Relaxed structures: RbAgInCl6

One point defect at a time was put into RbAgInCl6: Ag interstitial; In interstitial; He interstitial. The perfect cell has 27 atoms. Its lattice was held, and the atoms relaxed.

RbAgInCl6 (C2), relaxed in PBEsol:
{"group": "C2", "cell": {"a": 6.943, "b": 11.023, "c": 7.213, "beta": 94.08}, "sites": [["Ag", "2b", 0, 0.6817, 0.5], ["Cl", "4c", 0.1183, 0.5166, 0.7054], ["Cl", "4c", 0.1703, 0.2036, 0.7266], ["Cl", "4c", 0.1917, 0.8352, 0.6796], ["In", "2b", 0, 0.3376, 0.5], ["Rb", "2a", 0, 0.0003, 0]]}

A neutral Ag interstitial in RbAgInCl6 (C2), 27-atom cell, relaxed in PBEsol:
28
Lattice="-6.4302 0 -7.1941 -3.9839 5.5117 7.195 3.9839 5.5117 -7.195" pbc="T T T"
Ag -2.695 5.747 -10.74
Cl -4.934 2.367 -9.301
Cl -1.479 4.082 -9.227
Rb -3.167 5.869 -6.947
Cl -7.339 5.593 -5.435
Cl -0.507 5.721 -5.182
Cl -0.754 2.205 -5.142
Cl 2.505 3.884 -4.994
Cl -1.333 9.198 -5.036
Cl -4.151 0.275 -4.931
Cl -4.4 3.815 -4.854
Cl -4.599 7.867 -4.889
In -6.701 3.898 -3.77
In 0.252 3.864 -3.663
Ag 0.075 7.622 -3.687
Ag -3.114 2.141 -3.571
Ag -6.835 7.57 -3.585
In -3.304 9.399 -3.413
Cl 1.156 5.822 -2.261
Cl -1.819 3.827 -2.219
Cl -2.358 0.303 -2.087
Cl -5.806 2.243 -2.089
Cl -6.046 5.697 -2.129
Cl -2.18 7.811 -1.934
Rb -10.207 5.517 -0.221
Rb -3.578 5.538 -0.015
Cl -1.126 2.004 2.004
Cl -2.552 3.899 4.559

A neutral Ag interstitial in RbAgInCl6 (C2), 27-atom cell, relaxed in r2SCAN:
28
Lattice="-6.4759 0 -7.2573 -4.0147 5.5481 7.2605 4.0147 5.5481 -7.2605" pbc="T T T"
Ag -2.712 5.761 -10.829
Cl -5.008 2.378 -9.387
Cl -1.443 4.086 -9.274
Rb -3.205 5.909 -7.03
Cl -7.39 5.63 -5.483
Cl -0.762 2.209 -5.178
Cl -0.544 5.74 -5.226
Cl 2.481 3.894 -5.067
Cl -1.346 9.281 -5.077
Cl -4.186 0.263 -4.95
Cl -4.437 3.847 -4.899
Cl -4.604 7.923 -4.919
In -6.746 3.934 -3.81
Ag 0.109 7.676 -3.76
In 0.24 3.881 -3.705
Ag -3.158 2.159 -3.573
Ag -6.888 7.647 -3.611
In -3.313 9.454 -3.425
Cl 1.169 5.844 -2.302
Cl -1.83 3.877 -2.243
Cl -6.079 5.741 -2.163
Cl -2.349 0.295 -2.104
Cl -5.846 2.289 -2.104
Cl -2.185 7.86 -1.95
Rb -10.274 5.528 -0.197
Rb -3.61 5.565 -0.016
Cl -1.139 2.05 2.01
Cl -2.559 3.939 4.593

A neutral In interstitial in RbAgInCl6 (C2), 27-atom cell, relaxed in PBEsol:
28
Lattice="-6.4302 0 -7.1941 -3.9839 5.5117 7.195 3.9839 5.5117 -7.195" pbc="T T T"
Ag -2.621 5.249 -10.805
Cl -2.117 7.391 -9.536
Cl -4.924 2.457 -9.326
Cl -1.302 3.741 -9.021
Rb -3.257 5.526 -7.004
Cl -0.947 2.355 -5.278
Cl -4.936 3.456 -5.215
Cl 2.219 4.074 -5.12
Cl -7.597 5.761 -5.064
Cl -0.823 5.865 -4.984
Cl -4.289 7.48 -4.653
Ag -3.228 2.191 -3.844
In 0.147 3.835 -3.657
In -6.831 3.89 -3.646
In 0.085 7.739 -3.582
Ag -6.672 7.633 -3.468
In -3.343 9.394 -3.463
Cl -2.512 0.307 -2.217
Cl -1.848 3.787 -2.191
Cl -9.092 3.916 -2.241
Cl 1.038 5.862 -2.2
Cl -1.872 7.862 -1.971
Cl -5.976 5.42 -1.95
Rb -0.152 0.596 -0.154
Rb -3.46 5.66 -0.053
Cl -1.906 2.346 2.041
Cl -8.369 5.44 2.079
Cl -5.182 3.852 2.209

A neutral In interstitial in RbAgInCl6 (C2), 27-atom cell, relaxed in r2SCAN:
28
Lattice="-6.4759 0 -7.2573 -4.0147 5.5481 7.2605 4.0147 5.5481 -7.2605" pbc="T T T"
Ag -2.686 5.377 -10.899
Cl -2.079 7.516 -9.572
Cl -4.979 2.476 -9.411
Cl -1.286 3.765 -9.144
Rb -3.246 5.501 -7.078
Cl -0.974 2.367 -5.302
Cl -5.022 3.503 -5.268
Cl 2.223 4.068 -5.176
Cl -0.81 5.892 -5.019
Cl -4.268 7.519 -4.729
Ag -3.321 2.226 -3.791
In 0.141 3.844 -3.693
In -6.894 3.939 -3.663
Ag -6.722 7.715 -3.582
In 0.09 7.778 -3.608
In -3.352 9.441 -3.511
Cl -9.165 3.927 -2.254
Cl -2.475 0.255 -2.246
Cl -1.841 3.841 -2.191
Cl 1.076 5.897 -2.236
Cl -6.031 5.493 -1.991
Cl -1.884 7.878 -2.017
Rb -0.138 0.606 -0.142
Rb -3.523 5.723 -0.062
Cl -1.896 2.32 2.109
Cl -8.426 5.464 2.114
Cl -5.193 3.862 2.232
Cl -1.246 5.77 2.155

A neutral He interstitial in RbAgInCl6 (C2), 27-atom cell, relaxed in PBEsol:
28
Lattice="-6.4302 0 -7.1941 -3.9839 5.5117 7.195 3.9839 5.5117 -7.195" pbc="T T T"
Cl 1.5 5.708 -9.328
Cl -5.115 2.244 -9.17
Rb -2.964 5.512 -7.194
Cl -0.811 2.26 -5.244
Cl -4.274 7.756 -5.219
Cl -7.4 5.692 -5.079
Cl -0.475 5.708 -5.062
Cl -4.451 3.703 -4.892
Cl 2.488 3.7 -4.893
Cl -0.979 9.226 -4.867
Ag -3.214 2.011 -3.607
In -6.686 3.728 -3.597
In 0.258 3.728 -3.605
Ag -6.686 7.516 -3.597
Ag 0.255 7.522 -3.588
In -3.217 9.239 -3.589
Cl -8.922 3.703 -2.301
Cl -1.98 3.715 -2.328
Cl -5.447 9.212 -2.301
Cl -5.973 5.692 -2.115
Cl 0.972 5.697 -2.118
Cl -5.641 2.216 -1.995
Cl -2.148 7.772 -1.95
He -3.471 2.285 0
Rb -10.409 5.512 0.001
Rb -3.471 5.529 0
Cl -1.301 2.216 1.996
Cl -7.914 5.697 2.119

A neutral He interstitial in RbAgInCl6 (C2), 27-atom cell, relaxed in r2SCAN:
28
Lattice="-6.4759 0 -7.2573 -4.0147 5.5481 7.2605 4.0147 5.5481 -7.2605" pbc="T T T"
Cl 1.528 5.737 -9.414
Cl -5.169 2.254 -9.263
Rb -2.985 5.528 -7.258
Rb -6.47 11.076 -7.257
Cl -0.796 2.264 -5.273
Cl -4.286 7.803 -5.253
Cl -7.472 5.722 -5.116
Cl -0.492 5.737 -5.105
Cl -4.489 3.746 -4.925
Cl 2.497 3.742 -4.934
Cl -0.998 9.302 -4.911
Ag -3.238 2.029 -3.631
In -6.735 3.758 -3.628
In 0.262 3.757 -3.638
Ag -6.735 7.572 -3.628
Ag 0.259 7.577 -3.627
In -3.241 9.306 -3.62
Cl -8.98 3.746 -2.33
Cl -1.981 3.754 -2.347
Cl -5.476 9.29 -2.325
Cl 1.001 5.73 -2.15
Cl -5.998 5.722 -2.139
Cl -5.704 2.229 -2.02
Cl -2.183 7.812 -1.986
He -3.497 2.31 0.001
Rb -3.497 5.538 0.001
Cl -1.289 2.229 2.022
Cl -7.994 5.73 2.152
